Rb2TiBr5 (P4/mmm)

This crystal was built from Rb2TiF5 (P4/mmm) by replacing F by Br.

Method
We optimised the atoms and lattice with plane-wave r2SCAN in VASP, keeping the symmetry. For comparison we relaxed it with PBEsol (GPAW) and the machine-learned potential SevenNet-l3i5.

Computing times, on virtual CPUs of a shared Intel Xeon server
Method | k-points | One run
r2SCAN (VASP) | 5×5×8 | not given
r2SCAN (GPAW) | 5×5×8 | 6.4 min on 8 CPUs
PBEsol (GPAW) | 5×5×8 | 3.4 min on 4 CPUs
rMS-RPBEl (VASP) | 5×5×8 | not given
SevenNet-l3i5 | n/a | under 1 s on 1 CPU
PBEsol+DMFT (w2dynamics) | 8×4×4 | not given
One run is the wall time to compute the 8-atom cell from scratch, at fixed geometry with those k-points, plus any analysis of its bands, orbitals and charges, which differs between methods. DMFT's k-points and times are for primitive cells, which can have fewer atoms, and one run covers its bands and all the iterations of its loop.

A machine-learned potential finds that this structure, once disturbed, distorts and gains at least 9 meV per atom. r2SCAN tends to overstate a metal's moments. r2SCAN often misses the gap of magnetic compounds like this one. The formation energy's elemental references include the Br2 molecule. Bulk Rb2TiBr5 was computed with parallel spins. At its relaxed geometry under PBEsol, one antiparallel start ends about 115 meV per magnetic atom higher, and no other order was tried.

Structure
data_Rb2TiBr5
_symmetry_space_group_name_H-M 'P4/mmm'
_symmetry_Int_Tables_number 123
_cell_length_a 7.565
_cell_length_b 7.565
_cell_length_c 5.099
_cell_angle_alpha 90
_cell_angle_beta 90
_cell_angle_gamma 90
loop_
_atom_site_label
_atom_site_fract_x
_atom_site_fract_y
_atom_site_fract_z
Br1 0 0 0.5
Br2 0.2414 0.2414 0
Ti1 0 0 0
Rb1 0 0.5 0.5

Stability
At 0 K, SevenNet-l3i5 finds a vibration that is very soft or unstable.

Properties
Property | Method and value
Formation energy (eV/atom) | r2SCAN gives −1.844, PBEsol gives −1.644, SevenNet-l3i5 gives −1.581
Spin moment per atom (μB) | r2SCAN gives 0.13, PBEsol gives 0.12
Volume per atom (Å³) | r2SCAN gives 36.48, PBEsol gives 34.76, SevenNet-l3i5 gives 38.75
Bulk modulus (GPa) | SevenNet-l3i5 gives 10

It has no band gap in r2SCAN, and the states at the Fermi level are mainly Ti d. The hybrid HSE06 in the program VASP has no result, as it failed a test of convergence. Dynamical mean-field theory (PBEsol+DMFT in w2dynamics; U = 4.6 eV and J = 0.57 eV on Ti d; a static U of 3 eV on Br p) describes the paramagnet at 600 K. Such results depend on U and J, and a gap is typically 0.6 eV off. The paramagnet is an insulator, whose states are 86% Ti d just below the gap and 90% just above. It has a gap of about 0.5 eV and unscreened d moments of up to 1.0 μB.